Relaxed structures: In14Ga2GeP15

A second Ge atom was put on P sites at different distances from the first, in Ge-doped In7GaP8. All runs used one cell of 32 atoms, in which the atoms and the lattice relaxed.

In14Ga2GeP15 (P1), relaxed in r2SCAN:
32
Lattice="-0.6529 4.1133 7.1896 0.6533 4.1133 -7.1895 -13.6463 -2.0572 0.0349" pbc="T T T"
P -3.755 4.111 -5.168
In -9.837 2.055 -4.502
P -7.291 2.054 -4.268
P -10.749 4.129 -3.347
In -3.188 4.112 -2.672
Ge -0.632 4.114 -2.314
In -6.726 2.045 -1.778
P -4.189 2.047 -1.554
P -4.181 6.178 -1.549
In -10.258 0.003 -0.858
In -10.229 4.11 -0.853
P -7.715 0 -0.635
P -7.676 4.113 -0.629
Ga -13.616 2.057 0.069
P -11.269 6.166 0.246
P -11.245 2.06 0.277
In -3.415 2.052 0.88
In -3.41 6.174 0.882
P -0.839 2.057 1.028
P -0.839 6.17 1.027
In -6.946 -0.006 1.793
In -6.92 4.118 1.809
P -4.367 4.115 2.04
In -10.43 2.058 2.692
P -7.9 2.058 2.931
In -13.931 -0.012 3.589
In -13.939 4.123 3.586
P -11.413 4.098 3.838
In -3.8 4.113 4.534
P -1.243 4.113 4.832
In -7.369 2.067 5.424
Ga -14.294 2.055 7.218

In14Ga2GeP15 (P1), relaxed in PBEsol:
32
Lattice="-0.6497 4.0932 7.1575 0.6502 4.0933 -7.1575 -13.581 -2.0473 0.0348" pbc="T T T"
P -3.736 4.091 -5.145
In -9.79 2.045 -4.48
P -7.256 2.044 -4.249
P -10.699 4.11 -3.33
In -3.175 4.091 -2.661
Ge -0.627 4.094 -2.306
In -6.695 2.034 -1.771
P -4.17 2.037 -1.547
P -4.16 6.148 -1.543
In -10.212 0.003 -0.853
In -10.18 4.09 -0.848
P -7.681 0 -0.632
P -7.64 4.093 -0.626
Ga -13.553 2.047 0.072
P -11.215 6.136 0.248
P -11.191 2.05 0.28
In -3.398 2.042 0.875
In -3.392 6.144 0.877
P -0.837 2.048 1.022
P -0.836 6.139 1.022
In -6.911 -0.007 1.783
In -6.884 4.1 1.8
P -4.345 4.095 2.031
In -10.374 2.048 2.681
P -7.857 2.048 2.919
In -13.866 -0.01 3.57
In -13.874 4.102 3.567
P -11.359 4.076 3.822
In -3.78 4.093 4.513
P -1.237 4.093 4.807
In -7.334 2.058 5.401
Ga -0.649 4.092 7.15

In14Ga2GeP15 (P1), relaxed in r2SCAN+D3(BJ):
32
Lattice="-0.6502 4.0936 7.1572 0.6505 4.0936 -7.1572 -13.5857 -2.0473 0.0351" pbc="T T T"
P -3.736 4.091 -5.143
In -9.793 2.045 -4.481
P -7.258 2.044 -4.25
P -10.702 4.109 -3.33
In -3.172 4.092 -2.658
Ge -0.627 4.095 -2.305
In -6.698 2.035 -1.771
P -4.173 2.037 -1.546
P -4.163 6.149 -1.542
In -10.215 0.003 -0.852
In -10.185 4.09 -0.848
P -7.683 0 -0.631
P -7.644 4.093 -0.626
Ga -13.557 2.048 0.068
P -11.222 6.137 0.247
P -11.197 2.05 0.279
In -3.398 2.041 0.876
In -3.392 6.145 0.877
P -0.835 2.047 1.021
P -0.834 6.14 1.02
In -6.913 -0.007 1.785
In -6.886 4.1 1.801
P -4.345 4.095 2.031
In -10.382 2.048 2.681
P -7.863 2.048 2.918
In -13.871 -0.011 3.571
In -13.879 4.104 3.569
P -11.363 4.078 3.822
In -3.782 4.093 4.514
P -1.237 4.093 4.81
In -7.338 2.058 5.4
Ga -14.233 2.045 7.185

In7GaGeP7 (P1), close pair, relaxed in r2SCAN:
32
Lattice="-0.6378 4.122 7.1334 0.6292 4.1645 -7.1578 -13.7282 -2.0577 -0.0038" pbc="T T T"
In -6.359 4.166 -5.38
P -3.823 4.173 -5.16
In -9.914 2.1 -4.515
P -7.361 2.094 -4.277
P -10.852 4.178 -3.379
In -3.234 4.167 -2.673
Ge -0.658 4.164 -2.308
In -6.76 2.08 -1.797
P -4.217 2.08 -1.571
P -4.249 6.238 -1.588
In -10.245 0.005 -0.878
In -10.299 4.157 -0.893
P -7.714 0.011 -0.661
P -7.74 4.152 -0.672
Ga -13.691 -2.02 -0.013
Ga -13.629 2.02 0.065
P -11.272 2.06 0.216
P -11.319 6.244 0.173
In -3.483 6.219 0.848
In -3.45 2.073 0.863
Ge -0.877 6.218 0.939
P -0.85 2.058 1.001
In -6.987 4.141 1.769
P -4.437 4.139 1.998
In -10.503 2.07 2.647
P -7.976 2.071 2.873
In -14.017 0.02 3.534
In -13.98 4.12 3.544
P -11.456 4.134 3.779
In -3.828 4.132 4.482
P -1.253 4.138 4.796
In -7.406 2.061 5.348

In7GaGeP7 (P1), close pair, relaxed in PBEsol:
32
Lattice="-0.6344 4.1038 7.0998 0.6257 4.1447 -7.1233 -13.6696 -2.0481 -0.0054" pbc="T T T"
In -6.33 4.147 -5.355
P -3.806 4.153 -5.135
In -9.873 2.09 -4.494
P -7.331 2.084 -4.258
P -10.81 4.159 -3.365
In -3.22 4.149 -2.661
Ge -0.654 4.142 -2.291
In -6.732 2.071 -1.789
P -4.2 2.071 -1.565
P -4.231 6.209 -1.58
In -10.197 0.004 -0.875
In -10.254 4.138 -0.89
P -7.679 0.011 -0.658
P -7.707 4.133 -0.669
Ga -13.633 -2.008 -0.016
Ga -13.569 2.008 0.072
P -11.219 2.05 0.215
P -11.27 6.216 0.171
In -3.47 6.19 0.844
In -3.436 2.065 0.858
Ge -0.874 6.188 0.93
P -0.851 2.047 0.998
In -6.956 4.123 1.761
P -4.418 4.121 1.989
In -10.455 2.062 2.635
P -7.94 2.062 2.858
In -13.961 0.021 3.516
In -13.923 4.103 3.521
P -11.41 4.116 3.76
In -3.809 4.114 4.461
P -1.249 4.122 4.77
In -7.373 2.052 5.322

In7GaGeP7 (P1), close pair, relaxed in r2SCAN+D3(BJ):
32
Lattice="-0.6357 4.1024 7.1021 0.6272 4.1444 -7.1262 -13.6713 -2.0479 -0.0027" pbc="T T T"
In -6.329 4.146 -5.356
P -3.804 4.153 -5.137
In -9.872 2.09 -4.496
P -7.33 2.084 -4.259
P -10.808 4.159 -3.364
In -3.219 4.147 -2.66
Ge -0.654 4.143 -2.293
In -6.733 2.071 -1.789
P -4.201 2.07 -1.563
P -4.233 6.208 -1.58
In -10.203 0.006 -0.873
In -10.257 4.137 -0.888
P -7.683 0.011 -0.656
P -7.71 4.132 -0.667
Ga -13.634 -2.011 -0.012
Ga -13.573 2.009 0.069
P -11.227 2.051 0.217
P -11.274 6.214 0.173
In -3.466 6.188 0.844
In -3.433 2.063 0.859
Ge -0.872 6.188 0.932
P -0.846 2.047 0.998
In -6.955 4.121 1.762
P -4.417 4.119 1.99
In -10.458 2.061 2.636
P -7.943 2.061 2.86
In -13.96 0.017 3.52
In -13.924 4.101 3.525
P -11.411 4.116 3.763
In -3.811 4.112 4.463
P -1.248 4.119 4.775
In -7.377 2.051 5.326

In7GaGeP7 (P1), middle pair, relaxed in r2SCAN:
32
Lattice="-0.6442 4.1166 7.1648 0.6409 4.1309 -7.1733 -13.7502 -2.0563 0.0075" pbc="T T T"
P -3.801 4.131 -5.165
In -9.864 2.066 -4.494
P -7.33 2.072 -4.252
P -10.853 4.146 -3.37
In -3.196 4.137 -2.675
Ge -0.633 4.132 -2.318
In -6.705 2.054 -1.779
P -4.182 2.06 -1.56
P -4.223 6.197 -1.566
In -10.281 0.03 -0.88
In -10.256 4.102 -0.877
P -7.742 0.021 -0.658
P -7.713 4.111 -0.663
Ga -13.733 2.066 0.035
Ge -11.413 6.189 0.205
P -11.343 2.07 0.252
In -3.449 2.069 0.883
In -3.461 6.178 0.871
P -0.881 2.076 1.031
P -0.893 6.172 1.022
In -6.982 0 1.78
In -6.988 4.125 1.787
P -4.443 4.124 2.016
In -10.509 2.063 2.667
P -7.975 2.06 2.902
In -14.05 4.13 3.547
In -14.037 -0.004 3.553
P -11.505 4.112 3.794
In -3.828 4.113 4.493
P -1.278 4.117 4.788
In -7.401 2.069 5.388
Ga -0.714 4.114 7.146

In7GaGeP7 (P1), middle pair, relaxed in PBEsol:
32
Lattice="-0.6407 4.0994 7.1339 0.6385 4.1056 -7.1376 -13.6939 -2.0474 0.0057" pbc="T T T"
P -3.784 4.106 -5.141
In -9.821 2.054 -4.471
P -7.3 2.057 -4.23
P -10.809 4.121 -3.352
In -3.185 4.115 -2.664
Ge -0.632 4.109 -2.305
In -6.673 2.04 -1.77
P -4.161 2.047 -1.553
P -4.206 6.163 -1.556
In -10.239 0.029 -0.877
In -10.21 4.08 -0.873
P -7.714 0.02 -0.655
P -7.68 4.087 -0.658
Ga -0.079 -0.002 -0.018
Ga -13.677 2.057 0.042
Ge -11.369 6.153 0.21
P -11.296 2.059 0.253
In -3.434 2.06 0.88
In -3.446 6.145 0.87
P -0.879 2.065 1.029
P -0.891 6.14 1.022
In -6.952 -0.001 1.77
In -6.958 4.104 1.781
P -4.426 4.103 2.009
In -10.461 2.053 2.655
P -7.939 2.049 2.89
In -13.978 -0.002 3.535
In -13.993 4.109 3.531
P -11.46 4.091 3.777
In -3.808 4.094 4.473
P -1.271 4.098 4.765
In -7.371 2.062 5.365

In7GaGeP7 (P1), middle pair, relaxed in r2SCAN+D3(BJ):
32
Lattice="-0.6423 4.0955 7.1332 0.6388 4.1102 -7.142 -13.6948 -2.0455 0.0086" pbc="T T T"
P -3.784 4.111 -5.143
In -9.823 2.057 -4.476
P -7.3 2.062 -4.233
P -10.809 4.125 -3.354
In -3.182 4.116 -2.664
Ge -0.631 4.111 -2.306
In -6.678 2.043 -1.771
P -4.165 2.049 -1.553
P -4.208 6.166 -1.559
In -10.241 0.029 -0.875
In -10.215 4.083 -0.872
P -7.714 0.021 -0.653
P -7.683 4.09 -0.658
Ga -13.679 2.057 0.038
Ge -11.371 6.158 0.206
P -11.3 2.061 0.252
In -3.433 2.059 0.879
In -3.445 6.147 0.866
P -0.876 2.065 1.026
P -0.889 6.141 1.017
In -6.952 0 1.772
In -6.957 4.104 1.78
P -4.424 4.103 2.007
In -10.465 2.053 2.655
P -7.942 2.05 2.889
In -13.981 -0.005 3.538
In -13.994 4.11 3.531
P -11.46 4.092 3.778
In -3.811 4.092 4.474
P -1.273 4.096 4.767
In -7.374 2.059 5.365
Ga -0.715 4.093 7.115

In7GaGeP7 (P1), far pair, spin-polarized, relaxed in r2SCAN:
32
Lattice="-0.6484 4.1226 7.186 0.6536 4.1076 -7.1769 -13.7518 -2.0659 0.0193" pbc="T T T"
In -6.285 4.106 -5.364
P -3.759 4.107 -5.136
In -9.928 2.043 -4.507
P -7.361 2.051 -4.276
P -10.832 4.123 -3.351
In -3.135 4.109 -2.651
Ge -0.589 4.113 -2.309
In -6.722 2.056 -1.792
P -4.191 2.057 -1.56
P -4.188 6.16 -1.557
In -10.398 -0.004 -0.865
In -10.316 4.106 -0.855
Ge -7.83 -0.01 -0.634
P -7.742 4.11 -0.64
Ga -0.013 8.218 0.003
Ga -13.727 2.065 0.07
P -11.397 6.151 0.243
P -11.365 2.066 0.278
In -3.428 2.056 0.884
In -3.444 6.172 0.886
P -0.849 2.06 1.029
P -0.879 6.171 1.028
In -6.972 4.12 1.8
P -4.415 4.113 2.037
In -10.507 2.059 2.684
P -7.965 2.056 2.916
In -14.022 -0.004 3.572
In -14.05 4.109 3.561
P -11.527 4.093 3.811
In -3.811 4.115 4.526
P -1.252 4.116 4.826
In -7.368 2.059 5.398

In7GaGeP7 (P1), far pair, spin-polarized, relaxed in PBEsol:
32
Lattice="-0.6451 4.1051 7.1525 0.6521 4.0842 -7.1399 -13.6929 -2.0587 0.0191" pbc="T T T"
In -6.252 4.082 -5.335
P -3.739 4.084 -5.108
In -9.883 2.029 -4.481
P -7.329 2.038 -4.254
P -10.784 4.101 -3.332
In -3.115 4.087 -2.638
Ge -0.579 4.09 -2.296
In -6.692 2.04 -1.781
P -4.174 2.046 -1.554
P -4.169 6.126 -1.549
In -10.364 -0.007 -0.86
In -10.267 4.083 -0.848
Ge -7.805 -0.013 -0.627
P -7.708 4.087 -0.637
Ga -0.016 8.176 0.007
Ga -13.669 2.054 0.081
P -11.348 6.116 0.248
P -11.315 2.055 0.282
In -3.412 2.047 0.879
In -3.431 6.141 0.882
P -0.846 2.05 1.025
P -0.88 6.141 1.026
In -6.939 4.1 1.792
P -4.396 4.092 2.028
In -10.451 2.048 2.673
P -7.924 2.044 2.903
In -13.992 4.084 3.544
In -13.962 -0.003 3.556
P -11.479 4.07 3.794
In -3.791 4.096 4.506
P -1.245 4.097 4.8
In -7.336 2.052 5.373

In7GaGeP7 (P1), far pair, spin-polarized, relaxed in r2SCAN+D3(BJ):
32
Lattice="-0.6457 4.1026 7.153 0.6511 4.0859 -7.1429 -13.6939 -2.0559 0.0193" pbc="T T T"
In -6.254 4.084 -5.339
P -3.74 4.085 -5.111
In -9.885 2.033 -4.486
P -7.33 2.04 -4.256
P -10.786 4.102 -3.334
In -3.118 4.088 -2.638
Ge -0.584 4.091 -2.296
In -6.694 2.043 -1.782
P -4.175 2.046 -1.553
P -4.172 6.128 -1.549
In -10.359 -0.004 -0.861
In -10.272 4.085 -0.85
Ge -7.802 -0.011 -0.628
P -7.711 4.088 -0.636
Ga -0.015 8.176 0.005
Ga -13.67 2.054 0.073
P -11.352 6.119 0.244
P -11.319 2.056 0.279
In -3.411 2.046 0.879
In -3.428 6.141 0.881
P -0.845 2.049 1.023
P -0.876 6.14 1.023
In -6.939 4.1 1.792
P -4.395 4.092 2.028
In -10.458 2.049 2.671
P -7.929 2.045 2.903
In -13.993 4.088 3.544
In -13.963 -0.005 3.555
P -11.48 4.072 3.793
In -3.793 4.095 4.506
P -1.246 4.095 4.803
In -7.339 2.05 5.374
